Crystal record: In2Ga2TeS5 (Cm)

This crystal was derived from InGaS3 (Cmc21) by replacing 16.7% of the S by Te in an ordered pattern.

Method
VASP relaxed the cell in r2SCAN+D3(BJ), with PBE PAW potentials (S, Ga_d, In_d, Te), a 450 eV cutoff, Gaussian smearing of 0.02 eV. That geometry also served for the hybrid HSE06+D3(BJ) (VASP). A copy was also relaxed with rev-vdW-DF2 (VASP).

Computing times, on virtual CPUs of a shared Intel Xeon server
Method | k-points | One run
r2SCAN+D3(BJ) (VASP) | 6×4×6 | 3.4 min on 6 CPUs
rev-vdW-DF2 (VASP) | 6×4×6 | 2.6 min on 6 CPUs
HSE06+D3(BJ) (VASP) | 4×2×4 | 9.1 min on 16 CPUs
One run is the wall time to compute the 10-atom cell from scratch, at fixed geometry with those k-points, plus any analysis of its bands, orbitals and charges, which differs between methods.

Spin-orbit coupling is left out of the properties listed below, though the crystal holds Te. The formation energy's elemental references include the S8 molecule. Optical values are for the mean permittivity over polarisations, from direct transitions, broadened by 0.1 eV or more, and lack excitons, local fields and phonons. They have a k-mesh of their own (8×6×8), which can leave them a few per cent off. For HSE06+D3(BJ) they come from the transitions of r2SCAN+D3(BJ), all moved by the difference between the direct gaps, which can jump by a few tenths of an eV where that gap changes its k-point or its bands. The onset of absorption is not the band gap. In tests on known crystals, it was typically 23% too low in PBEsol and 8% too low in r2SCAN, but 9% too high with the hybrid HSE06.

Structure
data_In2Ga2TeS5
_symmetry_space_group_name_H-M 'Cm'
_symmetry_Int_Tables_number 8
_cell_length_a 19.88
_cell_length_b 3.885
_cell_length_c 6.223
_cell_angle_alpha 90
_cell_angle_beta 90.71
_cell_angle_gamma 90
loop_
_atom_site_label
_atom_site_fract_x
_atom_site_fract_y
_atom_site_fract_z
Te1 0.9457 0 0.7917
S1 0.0716 0 0.2934
S2 0.7192 0 0.2573
S3 0.2764 0 0.7616
S4 0.6097 0 0.8006
S5 0.3845 0 0.3089
Ga1 0.6188 0 0.4417
Ga2 0.3777 0 0.9525
In1 0.8277 0 0.5019
In2 0.1688 0 0.9992

Properties
Property | r2SCAN+D3(BJ) | HSE06+D3(BJ) | rev-vdW-DF2
Band gap (eV) | 1.44 | 1.83 | 0.80
Formation energy (eV/atom) | −0.765 | n/a | −0.631
Volume per atom (Å³) | 24.03 | n/a | 24.29
Onset of strong absorption (10 per μm), in eV | 2.80 | 3.00 | 2.27

In r2SCAN+D3(BJ) the gap is nearly direct; the valence edge is mainly Te p.

Stability
Its r2SCAN+D3(BJ) energy of mixing from InGaS3 and InGaTe3 in the Cmc21 structure is +15 meV/atom.